Relaxed structures: Si5C

In Si5C, every Si atom was replaced by Ge or Sn. Each began in the structure of Si5C, and the atoms and the lattice relaxed within its symmetry.

Si5C (Fmmm), unstable to distortion according to a learned potential, relaxed in r2SCAN (VASP):
{"group": "Fmmm", "cell": {"a": 3.686, "b": 8.897, "c": 26.367}, "sites": [["C", "8i", 0, 0, 0.2333], ["Si", "8h", 0, 0.1746, 0.5], ["Si", "8i", 0, 0, 0.1191], ["Si", "8i", 0, 0, 0.4331], ["Si", "16m", 0, 0.1696, 0.1889]]}

Si5C (Fmmm), unstable to distortion according to a learned potential, relaxed in PBEsol (VASP):
{"group": "Fmmm", "cell": {"a": 3.686, "b": 8.968, "c": 25.941}, "sites": [["C", "8i", 0, 0, 0.2351], ["Si", "8h", 0, 0.1746, 0.5], ["Si", "8i", 0, 0, 0.1209], ["Si", "8i", 0, 0, 0.4323], ["Si", "16m", 0, 0.1706, 0.1914]]}

Ge5C (Fmmm), unstable to distortion according to a learned potential, relaxed in r2SCAN (VASP):
{"group": "Fmmm", "cell": {"a": 3.858, "b": 9.354, "c": 27.055}, "sites": [["C", "8i", 0, 0, 0.2357], ["Ge", "8h", 0, 0.1757, 0.5], ["Ge", "8i", 0, 0, 0.1206], ["Ge", "8i", 0, 0, 0.4327], ["Ge", "16m", 0, 0.1705, 0.1907]]}

Ge5C (Fmmm), unstable to distortion according to a learned potential, relaxed in PBEsol (VASP):
{"group": "Fmmm", "cell": {"a": 3.842, "b": 9.372, "c": 26.847}, "sites": [["C", "8i", 0, 0, 0.2376], ["Ge", "8h", 0, 0.175, 0.5], ["Ge", "8i", 0, 0, 0.1221], ["Ge", "8i", 0, 0, 0.432], ["Ge", "16m", 0, 0.1702, 0.1928]]}

Sn5C (Fmmm), unstable to distortion according to a learned potential, relaxed in r2SCAN (VASP):
{"group": "Fmmm", "cell": {"a": 4.434, "b": 10.726, "c": 30.59}, "sites": [["C", "8i", 0, 0, 0.2435], ["Sn", "8h", 0, 0.1733, 0.5], ["Sn", "8i", 0, 0, 0.1259], ["Sn", "8i", 0, 0, 0.4298], ["Sn", "16m", 0, 0.1642, 0.1997]]}

Sn5C (Fmmm), unstable to distortion according to a learned potential, relaxed in PBEsol (VASP):
{"group": "Fmmm", "cell": {"a": 4.373, "b": 10.712, "c": 30.476}, "sites": [["C", "8i", 0, 0, 0.2446], ["Sn", "8h", 0, 0.1719, 0.5], ["Sn", "8i", 0, 0, 0.1269], ["Sn", "8i", 0, 0, 0.4296], ["Sn", "16m", 0, 0.1636, 0.2008]]}

Ge5C (Fmmm), held on the lattice of Si5C, relaxed in r2SCAN (VASP):
{"group": "Fmmm", "cell": {"a": 3.686, "b": 8.898, "c": 26.362}, "sites": [["C", "8i", 0, 0, 0.238], ["Ge", "8h", 0, 0.1738, 0.5], ["Ge", "8i", 0, 0, 0.1211], ["Ge", "8i", 0, 0, 0.4319], ["Ge", "16m", 0, 0.1703, 0.1911]]}

Ge5C (Fmmm), held on the lattice of Si5C, relaxed in PBEsol (VASP):
{"group": "Fmmm", "cell": {"a": 3.686, "b": 8.969, "c": 25.939}, "sites": [["C", "8i", 0, 0, 0.2392], ["Ge", "8h", 0, 0.174, 0.5], ["Ge", "8i", 0, 0, 0.1222], ["Ge", "8i", 0, 0, 0.4314], ["Ge", "16m", 0, 0.1708, 0.1927]]}
